Relaxed structures: Hg4SSe3

In Hg4SSe3, every Hg atom was replaced by Mg, Zn, Cd or Pb. Each began in the structure of Hg4SSe3, and the atoms and the lattice relaxed within its symmetry.

Hg4SSe3 (Pmm2), relaxed in PBEsol:
{"group": "Pmm2", "cell": {"a": 4.289, "b": 8.59, "c": 6.064}, "sites": [["Hg", "1c", 0.5, 0, 0.4929], ["Hg", "1d", 0.5, 0.5, 0.5189], ["Hg", "2g", 0, 0.2574, 0.9936], ["S", "1b", 0, 0.5, 0.7497], ["Se", "1a", 0, 0, 0.7506], ["Se", "2h", 0.5, 0.2554, 0.2503]]}

Hg4SSe3 (Pmm2), relaxed in r2SCAN+rVV10:
{"group": "Pmm2", "cell": {"a": 4.298, "b": 8.609, "c": 6.08}, "sites": [["Hg", "1c", 0.5, 0, 0.4906], ["Hg", "1d", 0.5, 0.5, 0.521], ["Hg", "2g", 0, 0.2563, 0.9937], ["S", "1b", 0, 0.5, 0.7506], ["Se", "1a", 0, 0, 0.7496], ["Se", "2h", 0.5, 0.2562, 0.2504]]}

Hg4SSe3 (Pmm2), relaxed in HSE06:
{"group": "Pmm2", "cell": {"a": 4.316, "b": 8.653, "c": 6.121}, "sites": [["Hg", "1c", 0.5, 0, 0.4932], ["Hg", "1d", 0.5, 0.5, 0.5175], ["Hg", "2g", 0, 0.2571, 0.9939], ["S", "1b", 0, 0.5, 0.75], ["Se", "1a", 0, 0, 0.7506], ["Se", "2h", 0.5, 0.2551, 0.2504]]}

Mg4SSe3 (Pmm2), relaxed in r2SCAN:
{"group": "Pmm2", "cell": {"a": 4.154, "b": 8.319, "c": 5.866}, "sites": [["Mg", "1c", 0.5, 0, 0.4942], ["Mg", "1d", 0.5, 0.5, 0.518], ["Mg", "2g", 0, 0.2587, 0.9935], ["S", "1b", 0, 0.5, 0.7495], ["Se", "1a", 0, 0, 0.751], ["Se", "2h", 0.5, 0.2556, 0.2502]]}

Mg4SSe3 (Pmm2), relaxed in PBEsol:
{"group": "Pmm2", "cell": {"a": 4.147, "b": 8.306, "c": 5.854}, "sites": [["Mg", "1c", 0.5, 0, 0.4938], ["Mg", "1d", 0.5, 0.5, 0.5187], ["Mg", "2g", 0, 0.259, 0.9933], ["S", "1b", 0, 0.5, 0.7492], ["Se", "1a", 0, 0, 0.7513], ["Se", "2h", 0.5, 0.2559, 0.2502]]}

Mg4SSe3 (Pmm2), relaxed in r2SCAN+rVV10:
{"group": "Pmm2", "cell": {"a": 4.142, "b": 8.294, "c": 5.847}, "sites": [["Mg", "1c", 0.5, 0, 0.494], ["Mg", "1d", 0.5, 0.5, 0.5182], ["Mg", "2g", 0, 0.2587, 0.9935], ["S", "1b", 0, 0.5, 0.7494], ["Se", "1a", 0, 0, 0.7511], ["Se", "2h", 0.5, 0.2556, 0.2502]]}

Zn4SSe3 (Pmm2), relaxed in r2SCAN:
{"group": "Pmm2", "cell": {"a": 3.957, "b": 7.921, "c": 5.59}, "sites": [["S", "1b", 0, 0.5, 0.7495], ["Se", "1a", 0, 0, 0.7509], ["Se", "2h", 0.5, 0.2552, 0.2501], ["Zn", "1c", 0.5, 0, 0.4946], ["Zn", "1d", 0.5, 0.5, 0.5178], ["Zn", "2g", 0, 0.2591, 0.9935]]}

Zn4SSe3 (Pmm2), relaxed in PBEsol:
{"group": "Pmm2", "cell": {"a": 3.934, "b": 7.876, "c": 5.558}, "sites": [["S", "1b", 0, 0.5, 0.7493], ["Se", "1a", 0, 0, 0.7511], ["Se", "2h", 0.5, 0.2553, 0.2502], ["Zn", "1c", 0.5, 0, 0.4944], ["Zn", "1d", 0.5, 0.5, 0.5183], ["Zn", "2g", 0, 0.2593, 0.9933]]}

Zn4SSe3 (Pmm2), relaxed in r2SCAN+rVV10:
{"group": "Pmm2", "cell": {"a": 3.941, "b": 7.889, "c": 5.567}, "sites": [["S", "1b", 0, 0.5, 0.7494], ["Se", "1a", 0, 0, 0.751], ["Se", "2h", 0.5, 0.2553, 0.2502], ["Zn", "1c", 0.5, 0, 0.4944], ["Zn", "1d", 0.5, 0.5, 0.5181], ["Zn", "2g", 0, 0.2591, 0.9934]]}

Cd4SSe3 (Pmm2), relaxed in r2SCAN:
{"group": "Pmm2", "cell": {"a": 4.292, "b": 8.59, "c": 6.062}, "sites": [["Cd", "1c", 0.5, 0, 0.4942], ["Cd", "1d", 0.5, 0.5, 0.5173], ["Cd", "2g", 0, 0.2577, 0.994], ["S", "1b", 0, 0.5, 0.7493], ["Se", "1a", 0, 0, 0.7509], ["Se", "2h", 0.5, 0.2553, 0.2502]]}

Cd4SSe3 (Pmm2), relaxed in PBEsol:
{"group": "Pmm2", "cell": {"a": 4.255, "b": 8.517, "c": 6.009}, "sites": [["Cd", "1c", 0.5, 0, 0.4942], ["Cd", "1d", 0.5, 0.5, 0.5176], ["Cd", "2g", 0, 0.258, 0.9938], ["S", "1b", 0, 0.5, 0.7491], ["Se", "1a", 0, 0, 0.7511], ["Se", "2h", 0.5, 0.2553, 0.2502]]}

Cd4SSe3 (Pmm2), relaxed in r2SCAN+rVV10:
{"group": "Pmm2", "cell": {"a": 4.271, "b": 8.548, "c": 6.029}, "sites": [["Cd", "1c", 0.5, 0, 0.4938], ["Cd", "1d", 0.5, 0.5, 0.5178], ["Cd", "2g", 0, 0.2577, 0.9939], ["S", "1b", 0, 0.5, 0.7492], ["Se", "1a", 0, 0, 0.751], ["Se", "2h", 0.5, 0.2554, 0.2502]]}

Cd4SSe3 (Pmm2), held on the lattice of Hg4SSe3, relaxed in r2SCAN:
{"group": "Pmm2", "cell": {"a": 4.324, "b": 8.66, "c": 6.119}, "sites": [["Cd", "1c", 0.5, 0, 0.4945], ["Cd", "1d", 0.5, 0.5, 0.5167], ["Cd", "2g", 0, 0.2578, 0.994], ["S", "1b", 0, 0.5, 0.7495], ["Se", "1a", 0, 0, 0.7509], ["Se", "2h", 0.5, 0.2551, 0.2502]]}

Cd4SSe3 (Pmm2), held on the lattice of Hg4SSe3, relaxed in PBEsol:
{"group": "Pmm2", "cell": {"a": 4.289, "b": 8.591, "c": 6.064}, "sites": [["Cd", "1c", 0.5, 0, 0.4946], ["Cd", "1d", 0.5, 0.5, 0.5169], ["Cd", "2g", 0, 0.258, 0.9939], ["S", "1b", 0, 0.5, 0.7493], ["Se", "1a", 0, 0, 0.7511], ["Se", "2h", 0.5, 0.2551, 0.2502]]}

Cd4SSe3 (Pmm2), held on the lattice of Hg4SSe3, relaxed in r2SCAN+rVV10:
{"group": "Pmm2", "cell": {"a": 4.299, "b": 8.609, "c": 6.079}, "sites": [["Cd", "1c", 0.5, 0, 0.4941], ["Cd", "1d", 0.5, 0.5, 0.5172], ["Cd", "2g", 0, 0.2578, 0.9939], ["S", "1b", 0, 0.5, 0.7494], ["Se", "1a", 0, 0, 0.751], ["Se", "2h", 0.5, 0.2553, 0.2502]]}

Cd4SSe3 (Pmm2), held on the lattice of Hg4SSe3, relaxed in HSE06:
{"group": "Pmm2", "cell": {"a": 4.316, "b": 8.653, "c": 6.121}, "sites": [["Cd", "1c", 0.5, 0, 0.4946], ["Cd", "1d", 0.5, 0.5, 0.5163], ["Cd", "2g", 0, 0.2578, 0.994], ["S", "1b", 0, 0.5, 0.7497], ["Se", "1a", 0, 0, 0.7509], ["Se", "2h", 0.5, 0.255, 0.2503]]}
